Crystal record: NaSnP (R3m)

NaSnP was modelled from KSnP (R3m) by replacing K by Na.

We optimised the atoms and lattice with plane-wave r2SCAN in VASP, keeping the symmetry. For comparison we relaxed it with the hybrid HSE06 (VASP).

Computing times, on virtual CPUs of a shared Intel Xeon server
Method | k-points | One run
r2SCAN (VASP) | 8×8×8 | not given
r2SCAN+D3(BJ) (GPAW) | 8×8×8 | 4.8 min on 2 CPUs
HLE17 (VASP) | 8×8×8 | not given
DD-RSH-CAM (VASP) | 5×5×5 | not given
HSE06 (VASP) | 4×4×4 | not given
One run is the wall time to compute the 3-atom cell from scratch, at fixed geometry with those k-points, plus any analysis of its bands, orbitals and charges, which differs between methods. One run of DD-RSH-CAM (VASP) leaves out the run for its permittivity. Semilocal runs correct the energies, forces and stresses of HSE06 (VASP) for a coarse k-mesh, and a single run's time leaves them out.

The formation energy's elemental references include orthorhombic P. A mobility here is the drift mobility that phonons alone allow, with no impurities, defects or alloy disorder; a Hall mobility can be 0.6 to 2 times that. It is from the Boltzmann equation at the r2SCAN geometry, with bands fitted to a separate HSE06 run and spin–orbit coupling added. The phonons and couplings are PBEsol's, as the program for them takes no meta-GGA. The phonons are adjusted to match the speeds of sound and zone-centre vibrations of r2SCAN (VASP), and PBEsol's permittivity is lowered by a rule tuned to measured ones. In tests with r2SCAN the mobility was 0.7 to 1.2 times the highest measured one for the purest crystals (Si, Ge, GaAs and InP). Across 33 crystals this ratio was typically 1.3, as it was with PBEsol, and between 0.8 and 5 in four cases out of five. A change of under about 10% can be numerical. The HSE06 k-mesh is coarse, which can put its gap about 0.05 eV off.

Trigonal, R3m (No. 160, hexagonal axes), with a = 3.881 Å, c = 17.879 Å
P 3a (0, 0, 0.2223)
Na 3a (0, 0, 0.9978)
Sn 3a (0, 0, 0.4818)

At 0 K, r2SCAN finds no imaginary vibration at the zone centre.

Property | Method and value
Band gap (eV) | r2SCAN gives 0.80, HSE06 gives 1.04
Formation energy (eV/atom) | r2SCAN gives −0.369, HSE06 gives −0.313
Volume per atom (Å³) | r2SCAN gives 25.91, HSE06 gives 25.95
Electron mobility at 300 K (mean over directions), in cm²/(V s) | r2SCAN gives 203

In r2SCAN the gap is indirect; the valence edge is mainly P p and Sn p. Local-orbital LDA in the program SIESTA disagrees on the band gap, giving 0.34 eV. All-electron LDA in the program FLEUR disagrees on the band gap, giving 0.37 eV.

A sample of this composition has been made, with a cell that fits P63mc (Arguilla et al., 2017).